Relaxed structures: BaMnP

In BaMnP, one P atom in 8 was replaced by S, As or Se. All runs used one cell of 24 atoms, in which the atoms and the lattice relaxed.

BaMnP (P4/nmm), spin-polarized, relaxed in HISS (doubtful):
{"group": "P4/nmm", "origin": 2, "cell": {"a": 4.163, "c": 10.171}, "sites": [["Ba", "2c", 0.25, 0.25, 0.2939], ["Mn", "2a", 0.25, 0.75, 0], ["P", "2c", 0.25, 0.25, 0.8494]]}

S substituting for P in BaMnP (P4/nmm), 1 in 8, spin-polarized, relaxed in PBEsol:
{"group": "I4mm", "cell": {"a": 7.527, "c": 20.274}, "sites": [["Ba", "2a", 0, 0, 0.145], ["Ba", "2a", 0, 0, 0.6462], ["Ba", "4b", 0, 0.5, 0.1449], ["Ba", "8c", 0.2494, 0.2494, 0.3556], ["Mn", "8d", 0, 0.2476, 0.4992], ["Mn", "8d", 0, 0.2503, 0], ["P", "2a", 0, 0, 0.9368], ["P", "4b", 0, 0.5, 0.4371], ["P", "8c", 0.2495, 0.2495, 0.5629], ["S", "2a", 0, 0, 0.4375]]}

S substituting for P in BaMnP (P4/nmm), 1 in 8, spin-polarized, relaxed in HISS (doubtful):
{"group": "I4mm", "cell": {"a": 8.282, "c": 20.65}, "sites": [["Ba", "2a", 0, 0, 0.1446], ["Ba", "2a", 0, 0, 0.6461], ["Ba", "4b", 0, 0.5, 0.1464], ["Ba", "8c", 0.2497, 0.2497, 0.8539], ["Mn", "8d", 0, 0.2484, 0.9992], ["Mn", "8d", 0, 0.2534, 0.5022], ["P", "2a", 0, 0, 0.9229], ["P", "4b", 0, 0.5, 0.4248], ["P", "8c", 0.2496, 0.2496, 0.5743], ["S", "2a", 0, 0, 0.4252]]}

As substituting for P in BaMnP (P4/nmm), 1 in 8, spin-polarized, relaxed in PBEsol:
{"group": "I4mm", "cell": {"a": 7.573, "c": 20.346}, "sites": [["As", "2a", 0, 0, 0.4319], ["Ba", "2a", 0, 0, 0.1449], ["Ba", "2a", 0, 0, 0.644], ["Ba", "4b", 0, 0.5, 0.1448], ["Ba", "8c", 0.245, 0.245, 0.8547], ["Mn", "8d", 0, 0.2501, 0.0003], ["Mn", "8d", 0, 0.2535, 0.5011], ["P", "2a", 0, 0, 0.9384], ["P", "4b", 0, 0.5, 0.4373], ["P", "8c", 0.2494, 0.2494, 0.0631]]}

As substituting for P in BaMnP (P4/nmm), 1 in 8, spin-polarized, relaxed in HISS (doubtful):
{"group": "I4mm", "cell": {"a": 8.357, "c": 20.346}, "sites": [["As", "2a", 0, 0, 0.4216], ["Ba", "2a", 0, 0, 0.1472], ["Ba", "2a", 0, 0, 0.6466], ["Ba", "4b", 0, 0.5, 0.1473], ["Ba", "8c", 0.2468, 0.2468, 0.8526], ["Mn", "8d", 0, 0.2501, 0.0003], ["Mn", "8d", 0, 0.2544, 0.5009], ["P", "2a", 0, 0, 0.9254], ["P", "4b", 0, 0.5, 0.424], ["P", "8c", 0.2498, 0.2498, 0.0754]]}

Se substituting for P in BaMnP (P4/nmm), 1 in 8, spin-polarized, relaxed in PBEsol:
{"group": "I4mm", "cell": {"a": 7.566, "c": 20.32}, "sites": [["Ba", "2a", 0, 0, 0.1451], ["Ba", "2a", 0, 0, 0.645], ["Ba", "4b", 0, 0.5, 0.1448], ["Ba", "8c", 0.2445, 0.2445, 0.8548], ["Mn", "8d", 0, 0.2503, 0.0002], ["Mn", "8d", 0, 0.2524, 0.5008], ["P", "2a", 0, 0, 0.9381], ["P", "4b", 0, 0.5, 0.437], ["P", "8c", 0.2494, 0.2494, 0.0634], ["Se", "2a", 0, 0, 0.4314]]}

Se substituting for P in BaMnP (P4/nmm), 1 in 8, spin-polarized, relaxed in HISS (doubtful):
{"group": "I4mm", "cell": {"a": 8.318, "c": 20.697}, "sites": [["Ba", "2a", 0, 0, 0.1445], ["Ba", "2a", 0, 0, 0.6455], ["Ba", "4b", 0, 0.5, 0.1466], ["Ba", "8c", 0.2458, 0.2458, 0.8535], ["Mn", "8d", 0, 0.2482, 0.9996], ["Mn", "8d", 0, 0.2571, 0.5032], ["P", "2a", 0, 0, 0.924], ["P", "4b", 0, 0.5, 0.4248], ["P", "8c", 0.25, 0.25, 0.5744], ["Se", "2a", 0, 0, 0.4209]]}
